Relaxed structures: In5GaP5As

In In5GaP5As, one P atom in 15 (site 5 of 5) was replaced by S, Se or Te. All runs used one cell of 36 atoms, in which the atoms and the lattice relaxed.

In5GaP5As (Cm), relaxed in r2SCAN+D3(BJ)-ATM:
{"group": "Cm", "cell": {"a": 15.33, "b": 4.114, "c": 9.851, "beta": 105.65}, "sites": [["As", "2a", 0.092, 0.5, 0.0582], ["Ga", "2a", 0.4422, 0, 0.8869], ["In", "2a", 0.0526, 0, 0.6188], ["In", "2a", 0.109, 0, 0.2256], ["In", "2a", 0.2266, 0.5, 0.9395], ["In", "2a", 0.2796, 0.5, 0.5571], ["In", "2a", 0.3893, 0, 0.2742], ["P", "2a", 0.152, 0.5, 0.6776], ["P", "2a", 0.2649, 0, 0.4011], ["P", "2a", 0.3267, 0, 0.0069], ["P", "2a", 0.4298, 0.5, 0.7513], ["P", "2a", 0.4855, 0.5, 0.3529]]}

S substituting for P (site 5 of 5) in In5GaP5As (Cm), 1 in 15, relaxed in r2SCAN:
36
Lattice="7.6607 6.2766 0.0042 -7.6607 6.2766 -0.0042 -2.6492 0 9.5094" pbc="T T T"
In 4.018 4.184 0.572
In -3.625 6.351 0.592
In 4.036 8.294 0.596
Ga 0.568 2.106 1.118
Ga 0.568 6.262 1.118
Ga 0.487 10.461 1.169
P -7.223 6.291 2.34
P 0.437 8.355 2.344
P 0.43 4.184 2.351
P -3.171 2.104 3.076
P -3.171 6.264 3.076
P -3.151 10.461 3.059
In -1.796 4.184 3.62
In 5.854 6.278 3.623
In -1.807 8.367 3.618
In 2.216 4.184 4.201
In -5.465 6.281 4.217
In 2.196 8.364 4.221
P -5.635 4.184 5.681
P 2.029 6.27 5.672
P -5.632 8.375 5.668
P -1.486 4.184 6.158
P -9.145 6.293 6.167
P -1.484 8.353 6.171
In -0.247 10.461 6.827
In -0.214 2.105 6.89
In -0.214 6.264 6.89
In -3.723 4.184 7.374
In 3.926 6.287 7.379
In -3.735 8.359 7.375
As -3.909 2.102 8.945
As -3.909 6.267 8.945
As -3.896 10.461 8.927
S -7.644 4.184 9.448
P 0.007 6.269 9.436
P -7.654 8.377 9.432

S substituting for P (site 5 of 5) in In5GaP5As (Cm), 1 in 15, relaxed in PBEsol:
36
Lattice="7.6207 6.2496 0.0098 -7.6207 6.2496 -0.0098 -2.6285 0 9.466" pbc="T T T"
In 3.996 4.166 0.572
In -3.616 6.323 0.589
In 4.005 8.259 0.599
Ga 0.564 2.098 1.116
Ga 0.564 6.234 1.116
Ga 0.491 10.416 1.162
P 0.434 4.166 2.343
P -7.176 6.264 2.325
P 0.445 8.319 2.335
P -3.13 10.416 3.042
P -3.151 2.095 3.064
P -3.151 6.238 3.064
In -1.783 4.166 3.601
In 5.83 6.25 3.606
In -1.791 8.332 3.596
In 2.208 4.166 4.188
In -5.435 6.253 4.201
In 2.186 8.329 4.211
P 2.024 6.242 5.649
P -5.597 8.34 5.639
P -5.6 4.166 5.655
P -1.473 4.166 6.127
P -9.091 6.268 6.127
P -1.47 8.314 6.137
In -0.245 10.416 6.801
In -0.209 2.097 6.859
In -0.209 6.236 6.859
In -3.698 4.166 7.339
In 3.911 6.262 7.347
In -3.71 8.32 7.337
As -3.886 2.093 8.906
As -3.886 6.24 8.906
As -3.87 10.416 8.882
S -7.598 4.166 9.401
P 0.012 6.238 9.392
P -7.609 8.344 9.383

S substituting for P (site 5 of 5) in In5GaP5As (Cm), 1 in 15, relaxed in HSE06:
36
Lattice="7.6558 6.2706 0.0116 -7.6558 6.2706 -0.0116 -2.6383 0 9.5121" pbc="T T T"
In 4.017 4.18 0.579
In -3.621 6.342 0.592
In 4.035 8.289 0.603
Ga 0.571 2.104 1.115
Ga 0.571 6.257 1.115
Ga 0.49 10.451 1.166
P -7.217 6.283 2.343
P 0.431 4.18 2.361
P 0.438 8.349 2.355
P -3.165 2.101 3.074
P -3.165 6.26 3.074
P -3.148 10.451 3.057
In -1.796 4.18 3.625
In 5.851 6.272 3.636
In -1.805 8.36 3.624
In 2.217 4.18 4.208
In -5.457 6.275 4.214
In 2.199 8.357 4.226
P -5.627 4.18 5.676
P 2.033 6.265 5.677
P -5.623 8.366 5.665
P -1.479 4.18 6.161
P -9.134 6.286 6.161
P -1.479 8.345 6.172
In -0.242 10.451 6.832
In -0.209 2.102 6.894
In -0.209 6.259 6.894
In -3.719 4.18 7.369
In 3.927 6.28 7.383
In -3.729 8.352 7.371
As -3.897 2.099 8.941
As -3.898 6.262 8.941
As -3.887 10.451 8.925
S -7.623 4.18 9.44
P 0.026 6.263 9.438
P -7.63 8.369 9.426

Se substituting for P (site 5 of 5) in In5GaP5As (Cm), 1 in 15, relaxed in r2SCAN:
36
Lattice="7.6816 6.2895 0.0016 -7.6816 6.2895 -0.0016 -2.6596 0 9.5327" pbc="T T T"
In 4.012 4.193 0.576
In -3.584 6.421 0.604
In 4.098 8.255 0.606
Ga 0.575 2.108 1.124
Ga 0.575 6.278 1.124
Ga 0.41 10.483 1.216
P 0.428 4.193 2.357
P -7.266 6.312 2.363
P 0.415 8.363 2.365
P -3.178 2.107 3.091
P -3.178 6.28 3.091
P -3.165 10.483 3.069
In -1.802 4.193 3.631
In 5.854 6.296 3.642
In -1.827 8.38 3.64
In 2.218 4.193 4.212
In -5.481 6.3 4.217
In 2.201 8.376 4.219
P -5.635 4.193 5.671
P 2.034 6.284 5.685
P -5.647 8.391 5.684
P -1.493 4.193 6.175
P -9.174 6.31 6.181
P -1.493 8.365 6.182
In -0.243 10.483 6.769
In -0.214 2.11 6.906
In -0.214 6.276 6.906
In -3.74 4.193 7.39
In 3.939 6.29 7.393
In -3.742 8.385 7.392
As -3.897 2.098 8.958
As -3.897 6.288 8.958
As -3.937 10.483 8.954
Se -7.664 4.193 9.472
P 0.003 6.275 9.459
P -7.679 8.4 9.457

Se substituting for P (site 5 of 5) in In5GaP5As (Cm), 1 in 15, relaxed in PBEsol:
36
Lattice="7.6413 6.2629 0.0069 -7.6413 6.2629 -0.0069 -2.6391 0 9.4892" pbc="T T T"
In 3.988 4.175 0.577
In -3.572 6.393 0.601
In 4.069 8.22 0.608
Ga 0.57 2.1 1.122
Ga 0.57 6.25 1.122
Ga 0.409 10.438 1.212
P 0.433 4.175 2.349
P -7.221 6.287 2.349
P 0.421 8.327 2.356
P -3.159 2.098 3.078
P -3.159 6.253 3.078
P -3.143 10.438 3.052
In -1.789 4.175 3.612
In 5.828 6.269 3.626
In -1.813 8.345 3.619
In 2.211 4.175 4.198
In -5.451 6.273 4.2
In 2.19 8.341 4.207
P -5.6 4.175 5.643
P 2.029 6.257 5.661
P -5.612 8.357 5.655
P -1.479 4.175 6.143
P -9.12 6.286 6.143
P -1.479 8.327 6.15
In -0.24 10.438 6.741
In -0.209 2.102 6.874
In -0.209 6.249 6.874
In -3.715 4.175 7.353
In 3.924 6.265 7.361
In -3.717 8.348 7.354
As -3.873 2.09 8.917
As -3.873 6.261 8.917
As -3.912 10.438 8.909
Se -7.621 4.175 9.426
P 0.008 6.247 9.415
P -7.634 8.367 9.408

Se substituting for P (site 5 of 5) in In5GaP5As (Cm), 1 in 15, relaxed in HSE06:
36
Lattice="7.6784 6.2833 0.0082 -7.6784 6.2833 -0.0082 -2.6504 0 9.5348" pbc="T T T"
In 4.013 4.189 0.581
In -3.579 6.411 0.603
In 4.099 8.25 0.611
Ga 0.578 2.106 1.122
Ga 0.578 6.272 1.122
Ga 0.409 10.472 1.216
P 0.43 4.189 2.367
P -7.261 6.305 2.367
P 0.418 8.356 2.375
P -3.174 2.103 3.089
P -3.174 6.275 3.089
P -3.163 10.472 3.067
In -1.801 4.189 3.635
In -1.825 8.372 3.644
In 5.854 6.289 3.653
In 2.219 4.189 4.218
In -5.475 6.293 4.216
In 2.203 8.368 4.224
P -5.629 4.189 5.667
P 2.038 6.279 5.689
P -5.641 8.382 5.681
P -1.488 4.189 6.177
P -9.167 6.304 6.175
P -1.489 8.357 6.184
In -0.239 10.472 6.771
In -0.209 2.107 6.908
In -0.209 6.27 6.908
In -3.737 4.189 7.386
In 3.939 6.284 7.396
In -3.739 8.378 7.388
As -3.929 10.472 8.95
As -3.888 2.096 8.954
As -3.888 6.282 8.954
Se -7.648 4.189 9.465
P 0.02 6.269 9.46
P -7.658 8.392 9.451

Te substituting for P (site 5 of 5) in In5GaP5As (Cm), 1 in 15, relaxed in r2SCAN:
36
Lattice="7.7137 6.3112 0.0004 -7.7137 6.3112 -0.0004 -2.6723 0 9.572" pbc="T T T"
In 4.002 4.207 0.589
In -3.516 6.54 0.626
In 4.198 8.186 0.627
Ga 0.585 2.114 1.135
Ga 0.585 6.301 1.135
Ga 0.31 10.519 1.281
P 0.427 4.207 2.369
P -7.331 6.35 2.397
P 0.383 8.376 2.397
P -3.189 2.109 3.113
P -3.189 6.306 3.113
P -3.185 10.519 3.086
In -1.812 4.207 3.65
In 5.855 6.325 3.674
In -1.859 8.401 3.673
In 2.222 4.207 4.232
In -5.506 6.334 4.218
In 2.208 8.392 4.218
P -5.634 4.207 5.653
P 2.043 6.307 5.71
P -5.671 8.419 5.71
P -1.504 4.207 6.203
P -9.218 6.339 6.2
P -1.504 8.387 6.2
In -0.238 10.519 6.672
In -0.215 2.12 6.934
In -0.215 6.295 6.934
In -3.765 4.207 7.418
In 3.961 6.294 7.419
In -3.753 8.432 7.418
As -3.876 2.092 8.981
As -3.876 6.323 8.981
As -3.995 10.519 9.001
Te -7.69 4.207 9.51
P 0.002 6.285 9.5
P -7.712 8.441 9.499

Te substituting for P (site 5 of 5) in In5GaP5As (Cm), 1 in 15, relaxed in PBEsol:
36
Lattice="7.6721 6.2839 0.0054 -7.6721 6.2839 -0.0054 -2.6516 0 9.5262" pbc="T T T"
In 3.976 4.189 0.589
In -3.503 6.509 0.622
In 4.169 8.153 0.627
Ga 0.581 2.105 1.132
Ga 0.581 6.274 1.132
Ga 0.303 10.473 1.28
P 0.432 4.189 2.36
P -7.286 6.324 2.382
P 0.386 8.338 2.387
P -3.17 2.101 3.099
P -3.17 6.277 3.099
P -3.162 10.473 3.068
In -1.798 4.189 3.63
In 5.827 6.298 3.659
In -1.845 8.364 3.654
In 2.214 4.189 4.216
In -5.476 6.306 4.199
In 2.197 8.356 4.204
P -5.597 4.189 5.623
P 2.038 6.279 5.684
P -5.634 8.384 5.679
P -1.49 4.189 6.171
P -9.161 6.314 6.163
P -1.489 8.349 6.168
In -0.233 10.473 6.646
In -0.209 2.111 6.901
In -0.209 6.267 6.901
In -3.74 4.189 7.379
In 3.945 6.268 7.385
In -3.727 8.395 7.379
As -3.85 2.083 8.936
As -3.85 6.295 8.936
As -3.971 10.473 8.954
P -7.666 8.405 9.447
Te -7.648 4.189 9.464
P 0.006 6.258 9.453

Te substituting for P (site 5 of 5) in In5GaP5As (Cm), 1 in 15, relaxed in r2SCAN+D3(BJ)-ATM:
36
Lattice="7.6852 6.2873 -0.0019 -7.6852 6.2873 0.0019 -2.6652 0 9.5343" pbc="T T T"
In 3.987 4.192 0.585
In -3.503 6.516 0.624
In 4.182 8.155 0.622
Ga 0.582 2.107 1.13
Ga 0.582 6.276 1.13
Ga 0.308 10.479 1.277
P 0.425 4.192 2.358
P -7.305 6.328 2.387
P 0.381 8.343 2.385
P -3.179 2.102 3.103
P -3.179 6.281 3.103
P -3.173 10.479 3.076
In -1.804 4.192 3.634
In 5.834 6.302 3.656
In -1.851 8.368 3.658
In 2.213 4.192 4.215
In -5.487 6.31 4.202
In 2.198 8.36 4.2
P -5.615 4.192 5.631
P 2.033 6.283 5.687
P -5.652 8.388 5.689
P -1.5 4.192 6.178
P -9.185 6.316 6.178
P -1.5 8.355 6.176
In -0.238 10.479 6.646
In -0.216 2.112 6.907
In -0.216 6.271 6.907
In -3.752 4.192 7.388
In 3.945 6.27 7.388
In -3.74 8.4 7.39
As -3.865 2.085 8.946
As -3.865 6.298 8.946
As -3.984 10.479 8.966
Te -7.667 4.192 9.476
P -0.004 6.261 9.462
P -7.689 8.409 9.464

Te substituting for P (site 5 of 5) in In5GaP5As (Cm), 1 in 15, relaxed in HSE06:
36
Lattice="7.698 6.3187 -0.0001 -7.698 6.3187 0.0001 -2.6674 0 9.5564" pbc="T T T"
In 4 4.212 0.581
In -3.511 6.539 0.622
In 4.187 8.205 0.622
Ga 0.585 2.12 1.143
Ga 0.585 6.305 1.143
Ga 0.288 10.531 1.302
P 0.426 4.212 2.37
P -7.315 6.367 2.396
P 0.383 8.377 2.396
P -3.182 2.111 3.108
P -3.182 6.314 3.108
P -3.172 10.531 3.08
In -1.807 4.212 3.644
In 5.849 6.334 3.67
In -1.849 8.409 3.67
In 2.219 4.212 4.223
In -5.499 6.342 4.211
In 2.199 8.401 4.211
P -5.627 4.212 5.637
P 2.04 6.314 5.693
P -5.658 8.43 5.693
P -1.503 4.212 6.197
P -9.199 6.345 6.196
P -1.501 8.398 6.196
In -0.236 10.531 6.666
In -0.211 2.122 6.919
In -0.211 6.303 6.919
In -3.767 4.212 7.403
In 3.946 6.302 7.406
In -3.752 8.441 7.406
As -3.87 2.095 8.961
As -3.87 6.329 8.961
As -3.986 10.531 8.975
Te -7.681 4.212 9.497
P 0.01 6.294 9.481
P -7.688 8.45 9.481
